Computed properties of Zr4InGa (P-6m2)

Zr4InGa was derived from Sc4InGa (P-6m2; itself made from Ni2In by substitution) by replacing Sc by Zr.

How was it computed?
The geometry is from PBE (GPAW, 550 eV cutoff) under symmetry constraints. Single-point runs followed with r2SCAN (VASP). Values from the machine-learned potential MACE-MPA-0 and LDA (VASP) follow a separate relaxation.

Computing times, on virtual CPUs of a shared server
Method | k-points | One run
PBE (GPAW) | 8×8×6 | 2.1 min on 2 CPUs
LDA (VASP) | 8×8×6 | not given
r2SCAN (VASP) | 8×8×6 | not given
MACE-MPA-0 | n/a | under 1 s on 1 CPU
One run is the wall time to compute the 6-atom cell from scratch, at fixed geometry with those k-points, plus any analysis of its bands, orbitals and charges, which differs between methods.

The density of states is a broadened average over interpolated bands, and can be 20% or more from the value at the Fermi level itself.

Where are the atoms?
data_Zr4InGa
_symmetry_space_group_name_H-M 'P-6m2'
_symmetry_Int_Tables_number 187
_cell_length_a 4.973
_cell_length_b 4.973
_cell_length_c 5.951
_cell_angle_alpha 90
_cell_angle_beta 90
_cell_angle_gamma 120
loop_
_atom_site_label
_atom_site_fract_x
_atom_site_fract_y
_atom_site_fract_z
Zr1 0 0 0.2552
Zr2 0.6667 0.3333 0.5
Zr3 0.3333 0.6667 0
Ga1 0.3333 0.6667 0.5
In1 0.6667 0.3333 0

What does the calculation predict?
Method | Formation energy (eV/atom) | Volume per atom (Å³) | Bulk modulus (GPa) | Density of states within 0.4 eV of E_F (states/eV per atom)
PBE | −0.340 | 21.24 | n/a | 0.96
MACE-MPA-0 | −0.334 | 21.24 | 102 | n/a
r2SCAN | n/a | n/a | n/a | 0.88
LDA | −0.399 | 20.01 | n/a | 0.90

It has no band gap in PBE, and the states at the Fermi level are mainly Zr d.

What is known of its stability?
At 0 K, MACE-MPA-0 finds no imaginary vibration in a supercell of 48 atoms.